Relaxed structures: CsCdN3O6

In CsCdN3O6, every N atom was replaced by P or As. Each began in the structure of CsCdN3O6, and the atoms and the lattice relaxed within its symmetry.

CsCdN3O6 (R3), relaxed in PBEsol (VASP):
{"group": "R3", "cell": {"a": 7.714, "c": 9.368}, "sites": [["Cd", "3a", 0, 0, 0.9797], ["Cs", "3a", 0, 0, 0.4447], ["N", "9b", 0.0558, 0.5429, 0.4727], ["O", "9b", 0.0498, 0.4371, 0.37], ["O", "9b", 0.1085, 0.6769, 0.8256]]}
